Relaxed structures: Pb5S3Se2

One point defect at a time was put into Pb5S3Se2: S vacancy (site 1 of 2); Pb vacancy (site 2 of 3); Pb vacancy (site 3 of 3). The perfect cell has 30 atoms. Its lattice was held, and the atoms relaxed.

Pb5S3Se2 (C2/m), relaxed in r2SCAN (VASP):
{"group": "C2/m", "cell": {"a": 7.417, "b": 4.282, "c": 17.653, "beta": 98.05}, "sites": [["Pb", "2a", 0, 0, 0], ["Pb", "4i", 0.1019, 0.5, 0.8059], ["Pb", "4i", 0.1991, 0, 0.597], ["S", "2d", 0, 0.5, 0.5], ["S", "4i", 0.1991, 0.5, 0.0971], ["Se", "4i", 0.0996, 0, 0.2986]]}

Pb5S3Se2 (C2/m), relaxed in PBEsol (Quantum ESPRESSO):
{"group": "C2/m", "cell": {"a": 7.32, "b": 4.226, "c": 17.42, "beta": 98.05}, "sites": [["Pb", "2a", 0, 0, 0], ["Pb", "4i", 0.1019, 0.5, 0.8062], ["Pb", "4i", 0.199, 0, 0.5968], ["S", "2d", 0, 0.5, 0.5], ["S", "4i", 0.1991, 0.5, 0.0971], ["Se", "4i", 0.0996, 0, 0.2986]]}

A neutral S vacancy (site 1 of 2) in Pb5S3Se2 (C2/m), 30-atom cell, relaxed in r2SCAN (VASP):
{"group": "C2/m", "cell": {"a": 7.417, "b": 12.847, "c": 17.653, "beta": 98.05}, "sites": [["Pb", "2b", 0, 0.5, 0], ["Pb", "4g", 0, 0.167, 0], ["Pb", "4i", 0.1005, 0, 0.8023], ["Pb", "4i", 0.2038, 0.5, 0.593], ["Pb", "8j", 0.1017, 0.3335, 0.805], ["Pb", "8j", 0.1951, 0.1641, 0.5938], ["S", "4h", 0, 0.3346, 0.5], ["S", "4i", 0.1993, 0, 0.0988], ["S", "8j", 0.1994, 0.3331, 0.098], ["Se", "4i", 0.098, 0.5, 0.3029], ["Se", "8j", 0.1019, 0.1679, 0.302]]}

A neutral S vacancy (site 1 of 2) in Pb5S3Se2 (C2/m), 30-atom cell, relaxed in PBEsol (Quantum ESPRESSO):
{"group": "C2/m", "cell": {"a": 7.32, "b": 12.678, "c": 17.42, "beta": 98.05}, "sites": [["Pb", "2b", 0, 0.5, 0], ["Pb", "4g", 0, 0.167, 0], ["Pb", "4i", 0.1007, 0, 0.8027], ["Pb", "4i", 0.2036, 0.5, 0.5929], ["Pb", "8j", 0.1016, 0.3334, 0.8054], ["Pb", "8j", 0.195, 0.1643, 0.5936], ["S", "4h", 0, 0.3348, 0.5], ["S", "4i", 0.1983, 0, 0.0989], ["S", "8j", 0.1999, 0.3336, 0.0981], ["Se", "4i", 0.0968, 0.5, 0.3033], ["Se", "8j", 0.1027, 0.1684, 0.3023]]}

A neutral Pb vacancy (site 2 of 3) in Pb5S3Se2 (C2/m), 30-atom cell, spin-polarized, relaxed in r2SCAN (VASP):
29
Lattice="6.4233 3.7085 0 -6.4233 3.7085 0 0 -2.4723 17.4785" pbc="T T T"
S -2.125 1.234 1.7
S 2.125 1.234 1.7
S 0 4.951 1.7
Pb -4.295 2.472 3.418
Pb 0 2.452 3.412
Pb 4.295 2.472 3.418
Se 0 -0.006 5.112
Se -2.145 3.712 5.246
Se 2.145 3.712 5.246
Pb -2.129 1.215 7.138
Pb 2.129 1.215 7.138
Pb 0 4.964 7.146
S -4.15 2.388 8.709
S 4.15 2.388 8.709
S 0 2.645 8.724
Pb -2.136 3.708 10.436
Pb 2.136 3.708 10.436
Se -2.179 1.269 12.296
Se 2.179 1.269 12.296
Se 0 4.88 12.288
Pb -4.267 2.475 13.977
Pb 0 2.487 13.973
Pb 4.267 2.475 13.977
S -2.147 3.704 15.791
S 2.147 3.704 15.791
S 0 0.013 15.867
Pb 0 -2.446 17.448
Pb -2.124 1.229 17.438
Pb 2.124 1.229 17.438

A neutral Pb vacancy (site 2 of 3) in Pb5S3Se2 (C2/m), 30-atom cell, spin-polarized, relaxed in PBEsol (Quantum ESPRESSO):
29
Lattice="6.339 3.6598 0 -6.339 3.6598 0 0 -2.4399 17.2485" pbc="T T T"
S -2.107 1.22 1.674
S 2.107 1.22 1.674
S 0 4.882 1.673
Pb -4.233 2.438 3.373
Pb 0 2.429 3.368
Pb 4.233 2.438 3.373
Se 0 -0.008 5.071
Se -2.114 3.661 5.176
Se 2.114 3.661 5.176
Pb -2.088 1.197 7.046
Pb 2.088 1.197 7.046
Pb 0 4.905 7.056
S -4.11 2.364 8.599
S 4.11 2.364 8.599
S 0 2.587 8.619
Pb -2.112 3.659 10.303
Pb 2.112 3.659 10.303
Se -2.142 1.248 12.121
Se 2.142 1.248 12.121
Se 0 4.832 12.107
Pb -4.218 2.442 13.803
Pb 4.218 2.442 13.803
Pb 0 2.456 13.797
S 0 0.012 15.632
S -2.114 3.657 15.576
S 2.114 3.657 15.576
Pb 0 -2.42 17.218
Pb -2.098 1.214 17.211
Pb 2.098 1.214 17.211

A neutral Pb vacancy (site 3 of 3) in Pb5S3Se2 (C2/m), 30-atom cell, relaxed in r2SCAN (VASP):
{"group": "C2/m", "cell": {"a": 7.417, "b": 12.847, "c": 17.653, "beta": 98.05}, "sites": [["Pb", "4g", 0, 0.3338, 0], ["Pb", "4i", 0.1068, 0.5, 0.8117], ["Pb", "4i", 0.1973, 0, 0.5982], ["Pb", "8j", 0.1009, 0.1656, 0.8114], ["Pb", "8j", 0.1994, 0.334, 0.5987], ["S", "2d", 0, 0.5, 0.5], ["S", "4h", 0, 0.1658, 0.5], ["S", "4i", 0.1788, 0.5, 0.0995], ["S", "8j", 0.2104, 0.1756, 0.1001], ["Se", "4i", 0.1021, 0, 0.3048], ["Se", "8j", 0.0993, 0.3331, 0.2982]]}

A neutral Pb vacancy (site 3 of 3) in Pb5S3Se2 (C2/m), 30-atom cell, relaxed in PBEsol (Quantum ESPRESSO):
{"group": "C2/m", "cell": {"a": 7.32, "b": 12.678, "c": 17.42, "beta": 98.05}, "sites": [["Pb", "4g", 0, 0.3336, 0], ["Pb", "4i", 0.1073, 0.5, 0.8118], ["Pb", "4i", 0.198, 0, 0.5982], ["Pb", "8j", 0.1007, 0.1648, 0.8114], ["Pb", "8j", 0.1993, 0.3338, 0.5986], ["S", "2d", 0, 0.5, 0.5], ["S", "4h", 0, 0.1665, 0.5], ["S", "4i", 0.1811, 0.5, 0.0986], ["S", "8j", 0.2093, 0.1749, 0.0994], ["Se", "4i", 0.1017, 0, 0.3031], ["Se", "8j", 0.0993, 0.3334, 0.2977]]}
